Crystal record: AuScS2 (R-3m)

This crystal was built from AuAlS2 (R-3m) by replacing Al by Sc.

We optimised the atoms and lattice with plane-wave r2SCAN in VASP, keeping the symmetry. For comparison we relaxed it with the hybrid HSE06 (VASP).

Computing times, on virtual CPUs of a shared Intel Xeon server
Method | k-points | One run
r2SCAN (VASP) | 9×9×9 | 2.1 min on 1 CPU
mBJ (VASP) | 9×9×9 | 11 min on 1 CPU
DD-r2SCANH (VASP) | 5×5×5 | 17 min on 2 CPUs
HSE06 (VASP) | 4×4×4 | 4.8 min on 8 CPUs
One run is the wall time to compute the 4-atom cell from scratch, at fixed geometry with those k-points, plus any analysis of its bands, orbitals and charges, which differs between methods. One run of DD-r2SCANH (VASP) leaves out the run for its permittivity. Semilocal runs correct the energies, forces and stresses of HSE06 (VASP) for a coarse k-mesh, and a single run's time leaves them out.

The formation energy's elemental references include the S8 molecule. A mobility here is the drift mobility that phonons alone allow, with no impurities, defects or alloy disorder; a Hall mobility can be 0.6 to 2 times that. It is from the Boltzmann equation at the r2SCAN geometry, with bands fitted to a separate HSE06 run and spin–orbit coupling added. The phonons and couplings are PBEsol's, as the program for them takes no meta-GGA. The phonons are adjusted to match the speeds of sound and zone-centre vibrations of r2SCAN (VASP), and PBEsol's permittivity is lowered by a rule tuned to measured ones. In tests with r2SCAN the mobility was 0.7 to 1.2 times the highest measured one for the purest crystals (Si, Ge, GaAs and InP). Across 33 crystals this ratio was typically 1.3, as it was with PBEsol, and between 0.8 and 5 in four cases out of five. A change of under about 10% can be numerical. For electrons, two kinds of valley lie so close in energy that HSE06's usual error could change the mobility greatly. The HSE06 k-mesh is coarse, which can put its gap about 0.05 eV off.

Property | r2SCAN | HSE06
Band gap (eV) | 1.43 | 2.22
Formation energy (eV/atom) | −1.405 | −1.380
Volume per atom (Å³) | 22.80 | 23.00
Electron mobility at 300 K (mean over directions), in cm²/(V s) | 51 | n/a

In r2SCAN the gap is indirect; the valence edge is mainly S p and Au d; the conduction edge is mainly Sc d.

At 0 K, r2SCAN finds no imaginary vibration at the zone centre.

The crystal is trigonal, R-3m (No. 166, hexagonal axes), with a = 3.797 Å, c = 21.912 Å. Its sites are Sc 3b (0, 0, 1/2); S 6c (0, 0, 0.1043); Au 3a (0, 0, 0).